Relaxed structures: InSnSb

In InSnSb, every Sn atom was replaced by Ge, Cd or Pb. Each began in the structure of InSnSb, and the atoms and the lattice relaxed within its symmetry.

InSnSb (P63mc), relaxed in rSCAN (VASP):
{"group": "P6_3mc", "cell": {"a": 4.319, "c": 11.184}, "sites": [["In", "2b", "1/3", "2/3", 0.9992], ["Sb", "2a", 0, 0, 0.1691], ["Sn", "2b", "1/3", "2/3", 0.3187]]}

InSnSb (P63mc), relaxed in OFR2 (VASP):
{"group": "P6_3mc", "cell": {"a": 4.25, "c": 11.061}, "sites": [["In", "2b", "1/3", "2/3", 0.9982], ["Sb", "2a", 0, 0, 0.1677], ["Sn", "2b", "1/3", "2/3", 0.321]]}

InSnSb (P63mc), relaxed in WC (SIESTA):
{"group": "P6_3mc", "cell": {"a": 4.288, "c": 11.103}, "sites": [["In", "2b", "1/3", "2/3", 0.9983], ["Sb", "2a", 0, 0, 0.1669], ["Sn", "2b", "1/3", "2/3", 0.3218]]}

InGeSb (P63mc), relaxed in PBEsol (our DFT code):
{"group": "P6_3mc", "cell": {"a": 4.058, "c": 10.818}, "sites": [["Ge", "2b", "1/3", "2/3", 0.3186], ["In", "2b", "1/3", "2/3", 0.9872], ["Sb", "2a", 0, 0, 0.1812]]}

InGeSb (P63mc), relaxed in rSCAN (VASP):
{"group": "P6_3mc", "cell": {"a": 4.106, "c": 10.974}, "sites": [["Ge", "2b", "1/3", "2/3", 0.3166], ["In", "2b", "1/3", "2/3", 0.987], ["Sb", "2a", 0, 0, 0.1834]]}

InGeSb (P63mc), relaxed in OFR2 (VASP):
{"group": "P6_3mc", "cell": {"a": 4.057, "c": 10.847}, "sites": [["Ge", "2b", "1/3", "2/3", 0.3182], ["In", "2b", "1/3", "2/3", 0.9871], ["Sb", "2a", 0, 0, 0.1817]]}

InGeSb (P63mc), relaxed in HSE06 (our DFT code):
{"group": "P6_3mc", "cell": {"a": 4.083, "c": 11.129}, "sites": [["Ge", "2b", "1/3", "2/3", 0.3139], ["In", "2b", "1/3", "2/3", 0.9882], ["Sb", "2a", 0, 0, 0.1848]]}

InCdSb (P63mc), unstable to distortion according to a learned potential, relaxed in PBEsol (our DFT code):
{"group": "P6_3mc", "cell": {"a": 4.321, "c": 9.955}, "sites": [["Cd", "2b", "1/3", "2/3", 0.3252], ["In", "2b", "1/3", "2/3", 0.9957], ["Sb", "2a", 0, 0, 0.1662]]}

InCdSb (P63mc), unstable to distortion according to a learned potential, relaxed in rSCAN (VASP):
{"group": "P6_3mc", "cell": {"a": 4.333, "c": 10.323}, "sites": [["Cd", "2b", "1/3", "2/3", 0.3236], ["In", "2b", "1/3", "2/3", 0.0015], ["Sb", "2a", 0, 0, 0.1619]]}

InCdSb (P63mc), unstable to distortion according to a learned potential, relaxed in OFR2 (VASP):
{"group": "P6_3mc", "cell": {"a": 4.251, "c": 10.361}, "sites": [["Cd", "2b", "1/3", "2/3", 0.3246], ["In", "2b", "1/3", "2/3", 0.9996], ["Sb", "2a", 0, 0, 0.1627]]}

InCdSb (P63mc), unstable to distortion according to a learned potential, relaxed in HSE06 (our DFT code):
{"group": "P6_3mc", "cell": {"a": 4.329, "c": 10.36}, "sites": [["Cd", "2b", "1/3", "2/3", 0.3216], ["In", "2b", "1/3", "2/3", 0.004], ["Sb", "2a", 0, 0, 0.1614]]}

InPbSb (P63mc), relaxed in rSCAN (VASP):
{"group": "P6_3mc", "cell": {"a": 4.419, "c": 11.378}, "sites": [["In", "2b", "1/3", "2/3", 0.0117], ["Pb", "2b", "1/3", "2/3", 0.3191], ["Sb", "2a", 0, 0, 0.1563]]}

InPbSb (P63mc), relaxed in OFR2 (VASP):
{"group": "P6_3mc", "cell": {"a": 4.356, "c": 11.192}, "sites": [["In", "2b", "1/3", "2/3", 0.0094], ["Pb", "2b", "1/3", "2/3", 0.3222], ["Sb", "2a", 0, 0, 0.1554]]}

InPbSb (P63mc), relaxed in HSE06 (our DFT code):
{"group": "P6_3mc", "cell": {"a": 4.389, "c": 11.534}, "sites": [["In", "2b", "1/3", "2/3", 0.0126], ["Pb", "2b", "1/3", "2/3", 0.3162], ["Sb", "2a", 0, 0, 0.1582]]}

InPbSb (P63mc), relaxed in WC (SIESTA):
{"group": "P6_3mc", "cell": {"a": 4.376, "c": 11.198}, "sites": [["In", "2b", "1/3", "2/3", 0.0078], ["Pb", "2b", "1/3", "2/3", 0.3238], ["Sb", "2a", 0, 0, 0.1554]]}

InGeSb (P63mc), held on the lattice of InSnSb, relaxed in r2SCAN (our DFT code):
{"group": "P6_3mc", "cell": {"a": 4.311, "c": 11.174}, "sites": [["Ge", "2b", "1/3", "2/3", 0.3099], ["In", "2b", "1/3", "2/3", 0.9888], ["Sb", "2a", 0, 0, 0.1883]]}

InGeSb (P63mc), held on the lattice of InSnSb, relaxed in PBEsol (our DFT code):
{"group": "P6_3mc", "cell": {"a": 4.251, "c": 11.072}, "sites": [["Ge", "2b", "1/3", "2/3", 0.3118], ["In", "2b", "1/3", "2/3", 0.9888], ["Sb", "2a", 0, 0, 0.1864]]}

InGeSb (P63mc), held on the lattice of InSnSb, relaxed in rSCAN (VASP):
{"group": "P6_3mc", "cell": {"a": 4.32, "c": 11.18}, "sites": [["Ge", "2b", "1/3", "2/3", 0.3095], ["In", "2b", "1/3", "2/3", 0.9894], ["Sb", "2a", 0, 0, 0.1881]]}

InGeSb (P63mc), held on the lattice of InSnSb, relaxed in OFR2 (VASP):
{"group": "P6_3mc", "cell": {"a": 4.25, "c": 11.062}, "sites": [["Ge", "2b", "1/3", "2/3", 0.3117], ["In", "2b", "1/3", "2/3", 0.9883], ["Sb", "2a", 0, 0, 0.187]]}

InGeSb (P63mc), held on the lattice of InSnSb, relaxed in HSE06 (our DFT code):
{"group": "P6_3mc", "cell": {"a": 4.279, "c": 11.293}, "sites": [["Ge", "2b", "1/3", "2/3", 0.3074], ["In", "2b", "1/3", "2/3", 0.9913], ["Sb", "2a", 0, 0, 0.1883]]}
